Computed properties of LaPt2AgSi2 (P-3m1)

LaPt2AgSi2 was derived from LaPt2PdSi2 (P-3m1) by replacing Pd by Ag.

How was it computed?
r2SCAN: meta-GGA DFT (our DFT code), gave the structure
PBEsol: plane-wave DFT (our DFT code), relaxed for itself

Computing times, on virtual CPUs of a shared Intel Xeon server
Method | k-points | One run
r2SCAN (our DFT code) | 11×11×6 | 1.7 min on 1 CPU
PBEsol (our DFT code) | 11×11×6 | 75 s on 1 CPU
OFR2 (VASP) | 11×11×6 | not given
r2SCAN+SOC (our DFT code) | 11×11×6 | 1.9 min on 2 CPUs
HSE06 (our DFT code) | 9×9×5 | 77 s on 6 CPUs
HISS (our DFT code) | 9×9×5 | 82 s on 6 CPUs
One run is the wall time to compute the 6-atom cell from scratch, at fixed geometry with those k-points, plus any analysis of its bands, orbitals and charges, which differs between methods.

The plasma energy is the unscreened one, from the bands' slopes on the Fermi surface, which was sampled on a fine grid of its own, and not on the k-mesh. It is not the plasmon's energy, which is shifted by transitions between bands. Among metals that have been measured, Drude fits to optical data mostly come within 10% of such values for simple and noble metals. They are up to about 40% lower for transition metals and their compounds, and lower still for strongly correlated ones. The mean over directions is a root mean square, and can be far from the value in any one direction: here the values in the basal plane and along c differ by a factor of up to 2.2. Spin-orbit coupling can matter with Pt: in tests on metals with 5d elements, it lowered the plasma energy by 5% typically and 17% at most. The product ρλ of resistivity and mean free path follows from the Fermi surface alone, which was sampled on a fine grid of its own, and not on the k-mesh. It assumes one mean free path λ for all electrons, and gives neither ρ nor λ by itself. The smaller it is, the less resistivity a thin film's or wire's surfaces add. As a guide to real films it is rough: among metals that have been measured, fits to resistivity against thickness match it for some, and are larger for most, at times tenfold. The mean over directions is a harmonic one, and can be far from the value in any one direction: here the values in the basal plane and along c differ by a factor of up to 2.9. Spin-orbit coupling can matter with Pt: in tests on W and Pt, it raised ρλ by 10 to 25%.

Where are the atoms?
{"space_group": "P-3m1 (No. 164)", "abc_angstrom": [4.26, 4.26, 7.14], "angles": [90, 90, 120], "sites": [["Si", "2d", 0.6667, 0.3333, 0.3022], ["Ag", "1b", 0, 0, 0.5], ["La", "1a", 0, 0, 0], ["Pt", "2d", 0.3333, 0.6667, 0.3153]]}

What does the calculation predict?
Property | r2SCAN | PBEsol
Formation energy (eV/atom) | −0.807 | −0.796
Volume per atom (Å³) | 18.70 | 18.22
Drude plasma energy (mean over directions), in eV | 5.51 | 5.40
Resistivity times mean free path, ρλ (mean over directions), in 10⁻¹⁶ Ω m² | 11.7 | 11.1

It has no band gap in r2SCAN. It has none in HSE06 or HISS either.

What is known of its stability?
At 0 K, PBEsol finds an imaginary vibration in a supercell of 192 atoms, which may only come from too few k-points.